Relaxed structures: TiNbAlC

In strained TiNbAlC, one Al atom in 8 (next to 6 Al and 6 Ti) was replaced by Ge or In. All runs used one cell of 32 atoms, in which the atoms and the lattice normal to the strained plane relaxed.

Ge substituting for Al (next to 6 Al and 6 Ti) in TiNbAlC (P-6m2), under +0.5% of biaxial strain in the (0001) plane, 1 in 8, relaxed in PBEsol (VASP):
{"group": "P-6m2", "cell": {"a": 6.13, "c": 13.673}, "sites": [["Al", "1e", "2/3", "1/3", 0], ["Al", "3j", 0.1669, 0.3338, 0], ["Al", "3k", 0.5024, 0.0049, 0.5], ["C", "2h", "1/3", "2/3", 0.2573], ["C", "6n", 0.3326, 0.1663, 0.257], ["Ge", "1b", 0, 0, 0.5], ["Nb", "2g", 0, 0, 0.1642], ["Nb", "6n", 0.0006, 0.5003, 0.1644], ["Ti", "2i", "2/3", "1/3", 0.3379], ["Ti", "6n", 0.1664, 0.3327, 0.3397]]}

In substituting for Al (next to 6 Al and 6 Ti) in TiNbAlC (P-6m2), under +0.5% of biaxial strain in the (0001) plane, 1 in 8, relaxed in PBEsol (VASP):
{"group": "P-6m2", "cell": {"a": 6.13, "c": 13.837}, "sites": [["Al", "1e", "2/3", "1/3", 0], ["Al", "3j", 0.1664, 0.3328, 0], ["Al", "3k", 0.0009, 0.5005, 0.5], ["C", "2h", "1/3", "2/3", 0.2536], ["C", "6n", 0.3336, 0.1668, 0.2546], ["In", "1b", 0, 0, 0.5], ["Nb", "2g", 0, 0, 0.1628], ["Nb", "6n", 0.5002, 0.0004, 0.1623], ["Ti", "2i", "2/3", "1/3", 0.3359], ["Ti", "6n", 0.1679, 0.3359, 0.3347]]}
